Computed properties of Cd2Hg4S5Se (P3m1)

Cd2Hg4S5Se was derived from Cd2Zn4S5Se (P3m1; itself made from ZnS by substitution) by replacing Zn by Hg.

Method
The geometry is from r2SCAN (VASP, 500 eV cutoff) under symmetry constraints. Single-point runs followed with the hybrid HSE06 (VASP). Values from PBEsol (VASP) and the machine-learned potential PET-OMat-S follow a separate relaxation.

Computing times, on virtual CPUs of a shared Intel Xeon server
Method | k-points | One run
r2SCAN (VASP) | 7×7×1 | not given
r2SCAN (GPAW) | 7×7×1 | 12 min on 6 CPUs
PBEsol (VASP) | 7×7×1 | not given
TASK (GPAW) | 7×7×1 | 2.7 min on 2 CPUs
TPSS (VASP) | 7×7×1 | not given
HSE06 (VASP) | 4×4×1 | not given
r2SCANh (VASP) | 4×4×1 | not given
PET-OMat-S | n/a | under 1 s on 1 CPU
One run is the wall time to compute the 12-atom cell from scratch, at fixed geometry with those k-points, plus any analysis of its bands, orbitals and charges, which differs between methods.

Spin-orbit coupling is left out of the properties listed below, though the crystal holds Hg. The formation energy's elemental references include the S8 molecule.

Structure
The crystal is trigonal, P3m1 (No. 156), with a = 4.219 Å, c = 20.630 Å. Its sites are S 1c (2/3, 1/3, 0.9577), 1a (0, 0, 0.7925), 1c (2/3, 1/3, 0.2885), 1b (1/3, 2/3, 0.6301), 1b (1/3, 2/3, 0.1232); Hg 1c (2/3, 1/3, 0.8329), 1a (0, 0, 0.3291), 1c (2/3, 1/3, 0.1637), 1b (1/3, 2/3, 0.9981); Se 1a (0, 0, 0.4590); Cd 1a (0, 0, 0.6687), 1b (1/3, 2/3, 0.5065).

Stability
At 0 K, PET-OMat-S finds no imaginary vibration in a supercell of 48 atoms.

Properties
Property | Method and value
Band gap (eV) | r2SCAN gives 0.11, HSE06 gives 0.71, PBEsol gives 0.00
Formation energy (eV/atom) | r2SCAN gives −0.386, PBEsol gives −0.311, PET-OMat-S gives −0.294
Volume per atom (Å³) | r2SCAN gives 26.50, PBEsol gives 25.85, PET-OMat-S gives 27.32
Bulk modulus (GPa) | PET-OMat-S gives 48

The r2SCAN gap is so narrow that the bands may be crossed or inverted. In GPAW, r2SCAN gives a formation energy of −0.433 eV/atom.